Computed properties of Ti2CuGa (I4/mmm)

This crystal was modelled from Ti2CuAl (I4/mmm; itself made from TiAl by substitution) by replacing Al by Ga.

Method
We optimised the atoms and lattice with plane-wave PBEsol, keeping the symmetry. For comparison we relaxed it with the machine-learned potential MACE-MPA-0.

Computing times, on virtual CPUs of a shared Intel Xeon (Granite Rapids) server
Method | k-points | One run
PBEsol | 13×13×13 | 85 s on 1 CPU
MACE-MPA-0 | n/a | under 1 s on 1 CPU
One run is the wall time to compute the 4-atom cell from scratch, at fixed geometry with those k-points, plus any analysis of its bands, orbitals and charges, which differs between methods.

The plasma energy is the unscreened one, from the bands' slopes on the Fermi surface, which was sampled on a fine grid of its own, and not on the k-mesh. It is not the plasmon's energy, which is shifted by transitions between bands. Among metals that have been measured, Drude fits to optical data mostly come within 10% of such values for simple and noble metals. They are up to about 40% lower for transition metals and their compounds, and lower still for strongly correlated ones. The mean over directions is a root mean square. The product ρλ of resistivity and mean free path follows from the Fermi surface alone, which was sampled on a fine grid of its own, and not on the k-mesh. It assumes one mean free path λ for all electrons, and gives neither ρ nor λ by itself. The smaller it is, the less resistivity a thin film's or wire's surfaces add. As a guide to real films it is rough: among metals that have been measured, fits to resistivity against thickness match it for some, and are larger for most, at times tenfold. The mean over directions is a harmonic one, and can be far from the value in any one direction: here the values in the basal plane and along c differ by a factor of up to 1.8.

Structure
The crystal is tetragonal (I4/mmm). Its primitive cell in fractional coordinates:
a, b, c = 4.669, 4.669, 4.669 Å; α, β, γ = 130.35°, 130.35°, 72.85°
Ga 0 0 0
Ti 0.75 0.25 0.5
Ti 0.25 0.75 0.5
Cu 0.5 0.5 0

Properties
Property | Method and value
Formation energy (eV/atom) | PBEsol gives −0.332, MACE-MPA-0 gives −0.296
Volume per atom (Å³) | PBEsol gives 14.44, MACE-MPA-0 gives 15.16
Drude plasma energy (mean over directions), in eV | PBEsol gives 4.91
Resistivity times mean free path, ρλ (mean over directions), in 10⁻¹⁶ Ω m² | PBEsol gives 7.74

It has no band gap in PBEsol, and the states at the Fermi level are mainly Ti d.

Stability
At 0 K, PBEsol finds no imaginary vibration in a supercell of 108 atoms.